Relaxed structures: W3MoO12

Biaxial strain was applied to W3MoO12 in the (001) plane. Positive strain is tensile. Indices refer to the conventional cell of the ordered crystal (Pmm2). On the tetragonal axes of the simpler crystal in which Mo and W aren't told apart, (001) is of the type {001}. The atoms and the rest of the lattice relaxed, so that the only stress is the imposed one.

W3MoO12 (Pmm2), -1.6% biaxial strain in the (001) plane, relaxed in PBEsol:
{"group": "Pmm2", "cell": {"a": 5.216, "b": 10.437, "c": 4.029}, "sites": [["Mo", "1d", 0.5, 0.5, 0.9125], ["O", "1c", 0.5, 0, 0.4872], ["O", "1d", 0.5, 0.5, 0.4888], ["O", "2g", 0, 0.251, 0.5141], ["O", "4i", 0.2499, 0.1253, 0.0006], ["O", "4i", 0.2508, 0.3756, 0.9995], ["W", "1c", 0.5, 0, 0.9193], ["W", "2g", 0, 0.2508, 0.0819]]}

W3MoO12 (Pmm2), -0.8% biaxial strain in the (001) plane, relaxed in PBEsol:
{"group": "Pmm2", "cell": {"a": 5.258, "b": 10.522, "c": 3.99}, "sites": [["Mo", "1d", 0.5, 0.5, 0.9192], ["O", "1c", 0.5, 0, 0.4889], ["O", "1d", 0.5, 0.5, 0.4905], ["O", "2g", 0, 0.2509, 0.5125], ["O", "4i", 0.2499, 0.1253, 0.0006], ["O", "4i", 0.2507, 0.3756, 0.9996], ["W", "1c", 0.5, 0, 0.9266], ["W", "2g", 0, 0.2507, 0.0746]]}

W3MoO12 (Pmm2), +0.8% biaxial strain in the (001) plane, relaxed in PBEsol:
{"group": "Pmm2", "cell": {"a": 5.343, "b": 10.692, "c": 3.929}, "sites": [["Mo", "1d", 0.5, 0.5, 0.9319], ["O", "1c", 0.5, 0, 0.4931], ["O", "1d", 0.5, 0.5, 0.4947], ["O", "2g", 0, 0.2507, 0.5084], ["O", "4i", 0.25, 0.1252, 0.0006], ["O", "4i", 0.2505, 0.3755, 0.9997], ["W", "1c", 0.5, 0, 0.9405], ["W", "2g", 0, 0.2506, 0.0608]]}

W3MoO12 (Pmm2), +1.6% biaxial strain in the (001) plane, relaxed in PBEsol:
{"group": "Pmm2", "cell": {"a": 5.385, "b": 10.776, "c": 3.904}, "sites": [["Mo", "1d", 0.5, 0.5, 0.9376], ["O", "1c", 0.5, 0, 0.495], ["O", "1d", 0.5, 0.5, 0.4969], ["O", "2g", 0, 0.2506, 0.5065], ["O", "4i", 0.25, 0.1252, 0.0007], ["O", "4i", 0.2504, 0.3754, 0.9998], ["W", "1c", 0.5, 0, 0.9468], ["W", "2g", 0, 0.2505, 0.0545]]}

W3MoO12 (Pmm2), +1.6% biaxial strain in the (001) plane, other dimensions held, relaxed in PBEsol:
{"group": "Pmm2", "cell": {"a": 5.385, "b": 10.776, "c": 3.957}, "sites": [["Mo", "1d", 0.5, 0.5, 0.9348], ["O", "1c", 0.5, 0, 0.4982], ["O", "1d", 0.5, 0.5, 0.5008], ["O", "2g", 0, 0.2505, 0.503], ["O", "4i", 0.25, 0.1252, 0.0005], ["O", "4i", 0.2503, 0.3753, 0.9997], ["W", "1c", 0.5, 0, 0.9423], ["W", "2g", 0, 0.2504, 0.0586]]}
